Relaxed structures: VOCl

One point defect at a time was put into strained VOCl: Cl vacancy; V vacancy; Ar interstitial. The perfect cell has 24 atoms. Its lattice was held, and the atoms relaxed.

VOCl (Pmmn), under +1.5% of biaxial strain in the (001) plane, spin-polarized, relaxed in r2SCAN+D3(BJ)-ATM (our DFT code):
{"group": "Pmmn", "origin": 2, "cell": {"a": 3.429, "b": 3.79, "c": 7.776}, "sites": [["Cl", "2a", 0.25, 0.25, 0.6721], ["O", "2a", 0.25, 0.25, 0.0448], ["V", "2b", 0.25, 0.75, 0.1145]]}

VOCl (Pmmn), under +1.5% of biaxial strain in the (001) plane, spin-polarized, relaxed in LDA (CP2K) (doubtful: it relaxed to a cell whose proportions differ from the given one's by over 8%):
{"group": "Pmmn", "origin": 2, "cell": {"a": 3.429, "b": 3.79, "c": 7.107}, "sites": [["Cl", "2a", 0.25, 0.25, 0.665], ["O", "2a", 0.25, 0.25, 0.061], ["V", "2b", 0.25, 0.75, 0.1104]]}

A neutral Cl vacancy in VOCl (Pmmn), under +1.5% of biaxial strain in the (001) plane, 24-atom cell, spin-polarized, relaxed in rVV10 (our DFT code):
{"group": "Fmm2", "cell": {"a": 7.579, "b": 13.714, "c": 15.393}, "sites": [["Cl", "4a", 0, 0, 0.547], ["Cl", "8c", 0, 0.2428, 0.0413], ["Cl", "16e", 0.2451, 0.1237, 0.7071], ["O", "4a", 0, 0, 0.352], ["O", "4a", 0, 0, 0.8619], ["O", "8c", 0, 0.2449, 0.3511], ["O", "16e", 0.2459, 0.1221, 0.4017], ["V", "8b", 0.25, 0.25, 0.3123], ["V", "8c", 0, 0.1257, 0.4391], ["V", "8c", 0, 0.1342, 0.9189], ["V", "8d", 0.2463, 0, 0.3179]]}

A neutral Cl vacancy in VOCl (Pmmn), under +1.5% of biaxial strain in the (001) plane, 24-atom cell, spin-polarized, relaxed in r2SCAN+D3(BJ)-ATM (our DFT code):
{"group": "Fmm2", "cell": {"a": 7.579, "b": 13.714, "c": 15.552}, "sites": [["Cl", "4a", 0, 0, 0.5438], ["Cl", "8c", 0, 0.2437, 0.0375], ["Cl", "16e", 0.2462, 0.1231, 0.7107], ["O", "4a", 0, 0, 0.3567], ["O", "4a", 0, 0, 0.8613], ["O", "8c", 0, 0.2452, 0.3531], ["O", "16e", 0.2466, 0.122, 0.3997], ["V", "8b", 0.25, 0.25, 0.3141], ["V", "8c", 0, 0.1256, 0.437], ["V", "8c", 0, 0.1346, 0.9163], ["V", "8d", 0.2446, 0, 0.319]]}

A neutral V vacancy in VOCl (Pmmn), under +1.5% of biaxial strain in the (001) plane, 24-atom cell, spin-polarized, relaxed in rVV10 (our DFT code):
{"group": "Fmm2", "cell": {"a": 7.579, "b": 13.714, "c": 15.393}, "sites": [["Cl", "8b", 0.25, 0.25, 0.2874], ["Cl", "8c", 0, 0.1219, 0.4624], ["Cl", "8c", 0, 0.136, 0.958], ["Cl", "8d", 0.2417, 0, 0.2888], ["O", "8b", 0.25, 0.25, 0.0955], ["O", "8c", 0, 0.1272, 0.6538], ["O", "8c", 0, 0.1378, 0.1603], ["O", "8d", 0.2319, 0, 0.6047], ["V", "4a", 0, 0, 0.5701], ["V", "8c", 0, 0.2447, 0.0639], ["V", "16e", 0.2433, 0.1227, 0.1787]]}

A neutral V vacancy in VOCl (Pmmn), under +1.5% of biaxial strain in the (001) plane, 24-atom cell, spin-polarized, relaxed in r2SCAN+D3(BJ)-ATM (our DFT code):
{"group": "Fmm2", "cell": {"a": 7.579, "b": 13.714, "c": 15.552}, "sites": [["Cl", "8b", 0.25, 0.25, 0.2851], ["Cl", "8c", 0, 0.1201, 0.4667], ["Cl", "8c", 0, 0.1412, 0.9592], ["Cl", "8d", 0.2405, 0, 0.2847], ["O", "8b", 0.25, 0.25, 0.0998], ["O", "8c", 0, 0.1286, 0.6522], ["O", "8c", 0, 0.1403, 0.157], ["O", "8d", 0.2273, 0, 0.6049], ["V", "4a", 0, 0, 0.5721], ["V", "8c", 0, 0.2439, 0.0662], ["V", "16e", 0.2442, 0.1246, 0.1778]]}

A neutral Ar interstitial in VOCl (Pmmn), under +1.5% of biaxial strain in the (001) plane, 24-atom cell, spin-polarized, relaxed in rVV10 (our DFT code):
25
Lattice="0 7.5791 0 -6.8571 3.7895 0 0 -3.7895 7.6963" pbc="T T T"
O -5.067 5.644 0.316
O -1.708 5.738 0.293
O -5.207 9.433 0.316
O -1.708 1.932 0.43
V -1.708 3.874 0.82
V -5.094 3.721 0.869
V -5.18 7.511 0.869
V -1.708 7.68 1.015
Cl -3.395 3.714 2.515
Cl -0.021 3.714 2.515
Cl -6.586 4.331 2.541
Cl -3.687 8.12 2.541
Ar -1.708 6.176 3.086
Cl -1.708 1.628 5.044
Cl -5.185 2.053 5.112
Cl -5.089 5.843 5.112
Cl -1.708 4.906 5.447
V -3.406 1.902 6.726
V -0.01 1.902 6.726
V -6.819 1.864 6.854
V -3.455 5.654 6.854
O -3.389 -0.008 7.273
O -0.027 -0.008 7.273
O -3.447 3.752 7.437
O -6.826 7.541 7.437

A neutral Ar interstitial in VOCl (Pmmn), under +1.5% of biaxial strain in the (001) plane, 24-atom cell, spin-polarized, relaxed in r2SCAN+D3(BJ)-ATM (our DFT code):
25
Lattice="0 7.5791 0 -6.8571 3.7895 0 0 -3.7895 7.7762" pbc="T T T"
O -5.105 5.681 0.302
O -1.708 5.692 0.258
O -5.169 9.471 0.302
O -1.708 1.909 0.435
V -5.12 3.782 0.86
V -1.708 3.821 0.865
V -5.153 7.572 0.86
V -1.708 7.613 0.96
Cl -3.439 3.696 2.514
Cl -6.632 4.302 2.514
Cl -6.834 7.485 2.514
Cl -3.642 8.092 2.514
Ar -1.708 6.101 3.023
Cl -1.708 1.715 5.154
Cl -5.19 1.98 5.219
Cl -5.083 5.769 5.219
Cl -1.708 5.07 5.522
V -3.422 1.903 6.825
V -6.851 5.692 6.825
V -6.836 1.885 6.978
V -3.437 5.674 6.978
O -3.379 0.003 7.38
O -0.037 0.003 7.38
O -3.418 3.748 7.507
O -6.855 7.538 7.507
